Computed properties of Ca4ScGa5O13 (I-4)

Ca4ScGa5O13 was derived from Ca4Al6O13 (I-43m) by replacing Al by Sc, then replacing 83.3% of the Sc by Ga in an ordered pattern.

r2SCAN: meta-GGA DFT (our DFT code), gave the structure
HSE06: hybrid DFT (our DFT code), at the r2SCAN geometry
PBEsol: plane-wave DFT (our DFT code), relaxed for itself
CAM-B3LYP: hybrid DFT (VASP), at the r2SCAN geometry

Computing times, on virtual CPUs of a shared AMD EPYC server
Method | k-points | One run
r2SCAN (our DFT code) | 4×4×4 | 76 s on 1 CPU
PBEsol (our DFT code) | 4×4×4 | 55 s on 1 CPU
CAM-B3LYP (VASP) | 2×2×2 | not given
HSE06 (our DFT code) | 2×2×2 | 61 s on 1 CPU
One run is the wall time to compute the 23-atom cell from scratch, at fixed geometry with those k-points, plus any analysis of its bands, orbitals and charges, which differs between methods.

CAM-B3LYP is a long-range-corrected hybrid that was made for molecules, and leaves out a solid's screening. CAM-B3LYP typically makes a semiconductor's gap 2.5 eV too wide.

{"space_group": "I-4 (No. 82)", "abc_angstrom": [8.899, 8.899, 8.902], "angles": [90, 90, 90], "sites": [["O", "2a", 0, 0, 0], ["O", "8g", 0.6326, 0.1126, 0.107], ["O", "8g", 0.0712, 0.3257, 0.3339], ["O", "8g", 0.3854, 0.3428, 0.1066], ["Ga", "2c", 0, 0.5, 0.25], ["Ga", "8g", 0.2543, 0.467, 0.0051], ["Sc", "2d", 0.5, 0, 0.25], ["Ca", "8g", 0.327, 0.379, 0.3512]]}

Ca has 5 O at 2.26 to 2.74 Å; Sc has 4 O at 2.00 Å; Ga has 4 O at 1.83 to 1.85 Å.

Property | Method and value
Band gap (eV) | r2SCAN gives 3.80, HSE06 gives 4.87, PBEsol gives 3.24, CAM-B3LYP gives 7.94
Formation energy (eV/atom) | r2SCAN gives −2.637, PBEsol gives −2.468
Volume per atom (Å³) | r2SCAN gives 15.33, PBEsol gives 15.26
Mean static permittivity | r2SCAN gives 8.1, PBEsol gives 8.9
Bulk modulus (GPa) | PBEsol gives 31
Harmonic-mean electron mass (m_e) | r2SCAN gives 0.441, PBEsol gives 0.436

In r2SCAN the valence edge is mainly O p.

At 0 K, r2SCAN finds no imaginary vibration at the zone centre.